Computed properties of GeTiTe3 (R-3)

The starting structure is a calculated one from the Alexandria database (agm002191144).

How was it computed?
Structure relaxed by rVV10 in our DFT code. Also run on that structure: MS-PBEl (VASP).

Computing times, on virtual CPUs of a shared AMD EPYC server
Method | k-points | One run
rVV10 (our DFT code) | 6×6×6 | 72 s on 2 CPUs
MS-PBEl (VASP) | 6×6×6 | not given
rMS-RPBEl (VASP) | 6×6×6 | not given
r2SCAN+D3(BJ) (GPAW) | 6×6×6 | not given
r2SCAN+D3(BJ) (VASP) | 6×6×6 | not given
PBEsol+DMFT (w2dynamics) | 6×6×6 | not given
One run is the wall time to compute the 10-atom cell from scratch, at fixed geometry with those k-points, plus any analysis of its bands, orbitals and charges, which differs between methods. DMFT's k-points and times are for primitive cells, which can have fewer atoms, and one run covers its bands and all the iterations of its loop.

MS-PBEl is a meta-GGA “made simple”, meant for molecules on metals. The density of states is a broadened average over interpolated bands, and can be 20% or more from the value at the Fermi level itself. Bulk GeTiTe3 was computed with parallel spins. At its relaxed geometry under rVV10, the lower of two antiparallel starts ends within 15 meV per magnetic atom, so the true order is left open. The geometry comes from the rVV10 functional, which tends to make lattice constants too large, by up to about 3%.

Where are the atoms?
The crystal is trigonal (R-3). Its primitive cell in JSON:
{"lattice_angstrom": [[3.5042, 2.0231, 6.9157], [-3.5042, 2.0231, 6.9157], [0.0, -4.0463, 6.9157]], "species": ["Ti", "Ti", "Ge", "Ge", "Te", "Te", "Te", "Te", "Te", "Te"], "fractional": [[0.8343, 0.8343, 0.8343], [0.1657, 0.1657, 0.1657], [0.5596, 0.5596, 0.5596], [0.4404, 0.4404, 0.4404], [0.9589, 0.2179, 0.5858], [0.0411, 0.7821, 0.4142], [0.2179, 0.5858, 0.9589], [0.7821, 0.4142, 0.0411], [0.5858, 0.9589, 0.2179], [0.4142, 0.0411, 0.7821]]}

What is known of its stability?
At 0 K, local-orbital LDA in the program SIESTA finds no imaginary vibration at the zone centre.

What does the calculation predict?
Method | Formation energy (eV/atom) | Spin moment per atom (μB) | Volume per atom (Å³) | Density of states at E_F (states/eV per atom)
rVV10 | −0.338 | 0.04 | 29.42 | 0.67
MS-PBEl | n/a | 0.11 | n/a | 0.62

It has no band gap in rVV10, and the states at the Fermi level are mainly Ti d. LDA in the program GPAW disagrees on the volume per atom, giving 26.09 Å³. Local-orbital LDA in the program SIESTA disagrees on the volume per atom, giving 26.78 Å³. The hybrid HSE06+D3(BJ) in our DFT code has no result, as its electronic state failed the program's own checks. The hybrid HSE06+D3(BJ) in the program VASP has no result, as it failed a test of convergence. Dynamical mean-field theory (PBEsol+DMFT in w2dynamics; U = 3.7 eV and J = 0.57 eV on Ti d; a static U of 2 eV on Te p) describes the paramagnet at 600 K. Such results depend on U and J, and some true Mott insulators stay metals. The paramagnet is a Fermi liquid. It has a mass enhancement of 1.5 and no large unscreened d moment.